NaCu3SSe (P3m1)

NaCu3SSe was derived from CsCu3SSe (P3m1) by replacing Cs by Na.

The geometry is from r2SCAN (our DFT code, 500 eV cutoff) under symmetry constraints. Values from the hybrid HSE06 (our DFT code), PBEsol (our DFT code) and the machine-learned potential PET-OMAD-S follow a separate relaxation.

Computing times, on virtual CPUs of a shared Intel Xeon server
Method | k-points | One run
r2SCAN (our DFT code) | 5×5×4 | 54 s on 1 CPU
PBEsol (our DFT code) | 5×5×4 | 33 s on 1 CPU
r2SCAN+SOC (our DFT code) | 5×5×4 | 2.2 min on 1 CPU
HSE06 (our DFT code) | 3×3×3 | 2.1 min on 1 CPU
HSE03 (VASP) | 3×3×3 | not given
PET-OMAD-S | n/a | under 1 s on 1 CPU
One run is the wall time to compute the 6-atom cell from scratch, at fixed geometry with those k-points, plus any analysis of its bands, orbitals and charges, which differs between methods. Semilocal runs correct the energies, forces and stresses of HSE06 (our DFT code) and HSE03 (VASP) for a coarse k-mesh, and a single run's time leaves them out.

The formation energy's elemental references include the S8 molecule. The HSE06 k-mesh is coarse, which can put its gap about 0.05 eV off.

Property | r2SCAN | HSE06 | PBEsol | PET-OMAD-S
Band gap (eV) | 0.95 | 2.00 | 0.59 | n/a
Formation energy (eV/atom) | −0.454 | −0.515 | −0.329 | −0.324
Volume per atom (Å³) | 21.69 | 23.00 | 20.97 | 21.00
Bulk modulus (GPa) | n/a | 18 | 25 | 20
Harmonic-mean electron mass (m_e) | 0.282 | 0.365 | 0.250 | n/a
Harmonic-mean hole mass (m_e) | 0.59 | 0.65 | 0.55 | n/a
Shear modulus (GPa) | n/a | 6 | 13 | 11
Debye temperature from elasticity (K) | n/a | 141 | 207 | 190
Highest TO phonon at Γ (cm⁻¹) | 410 | 404 | 416 | 414

In r2SCAN the gap is indirect; the conduction edge is mainly Cu p. Local-orbital PBEsol in the program CP2K has no result, as it failed a test of convergence. MS0 in the program VASP has no result, as its relaxation didn't settle in 14 steps.

At 0 K, r2SCAN finds no imaginary vibration at the zone centre.

{"space_group": "P3m1 (No. 156)", "abc_angstrom": [5.05, 5.05, 5.894], "angles": [90, 90, 120], "sites": [["S", "1c", 0.6667, 0.3333, 0.2146], ["Cu", "3d", 0.0003, 0.5002, 0.4881], ["Se", "1b", 0.3333, 0.6667, 0.7906], ["Na", "1a", 0, 0, 0.011]]}